Relaxed structures: TaIr3

In TaIr3, one Ta atom in 8 was replaced by Sc or Mn. All runs used one cell of 32 atoms, in which the atoms and the lattice relaxed.

TaIr3 (Pm-3m), relaxed in r2SCAN+rVV10:
{"group": "Pm-3m", "cell": {"a": 3.887}, "sites": [["Ir", "3c", 0, 0.5, 0.5], ["Ta", "1a", 0, 0, 0]]}

Sc substituting for Ta in TaIr3 (Pm-3m), 1 in 8, relaxed in r2SCAN:
{"group": "Pm-3m", "cell": {"a": 7.8}, "sites": [["Ir", "12i", 0, 0.2525, 0.2525], ["Ir", "12j", 0.2506, 0.2506, 0.5], ["Sc", "1a", 0, 0, 0], ["Ta", "1b", 0.5, 0.5, 0.5], ["Ta", "3c", 0, 0.5, 0.5], ["Ta", "3d", 0, 0, 0.5]]}

Sc substituting for Ta in TaIr3 (Pm-3m), 1 in 8, relaxed in PBEsol:
{"group": "Pm-3m", "cell": {"a": 7.768}, "sites": [["Ir", "12i", 0, 0.2522, 0.2522], ["Ir", "12j", 0.2505, 0.2505, 0.5], ["Sc", "1a", 0, 0, 0], ["Ta", "1b", 0.5, 0.5, 0.5], ["Ta", "3c", 0, 0.5, 0.5], ["Ta", "3d", 0, 0, 0.5]]}

Sc substituting for Ta in TaIr3 (Pm-3m), 1 in 8, relaxed in r2SCAN+rVV10:
{"group": "Pm-3m", "cell": {"a": 7.778}, "sites": [["Ir", "12i", 0, 0.2523, 0.2523], ["Ir", "12j", 0.2506, 0.2506, 0.5], ["Sc", "1a", 0, 0, 0], ["Ta", "1b", 0.5, 0.5, 0.5], ["Ta", "3c", 0, 0.5, 0.5], ["Ta", "3d", 0, 0, 0.5]]}

Mn substituting for Ta in TaIr3 (Pm-3m), 1 in 8, spin-polarized, relaxed in r2SCAN:
{"group": "Pm-3m", "cell": {"a": 7.783}, "sites": [["Ir", "12i", 0, 0.2503, 0.2503], ["Ir", "12j", 0.2503, 0.2503, 0.5], ["Mn", "1a", 0, 0, 0], ["Ta", "1b", 0.5, 0.5, 0.5], ["Ta", "3c", 0, 0.5, 0.5], ["Ta", "3d", 0, 0, 0.5]]}

Mn substituting for Ta in TaIr3 (Pm-3m), 1 in 8, spin-polarized, relaxed in PBEsol:
{"group": "Pm-3m", "cell": {"a": 7.747}, "sites": [["Ir", "12i", 0, 0.2488, 0.2488], ["Ir", "12j", 0.25, 0.25, 0.5], ["Mn", "1a", 0, 0, 0], ["Ta", "1b", 0.5, 0.5, 0.5], ["Ta", "3c", 0, 0.5, 0.5], ["Ta", "3d", 0, 0, 0.5]]}

Mn substituting for Ta in TaIr3 (Pm-3m), 1 in 8, spin-polarized, relaxed in r2SCAN+rVV10:
{"group": "Pm-3m", "cell": {"a": 7.761}, "sites": [["Ir", "12i", 0, 0.2501, 0.2501], ["Ir", "12j", 0.2502, 0.2502, 0.5], ["Mn", "1a", 0, 0, 0], ["Ta", "1b", 0.5, 0.5, 0.5], ["Ta", "3c", 0, 0.5, 0.5], ["Ta", "3d", 0, 0, 0.5]]}
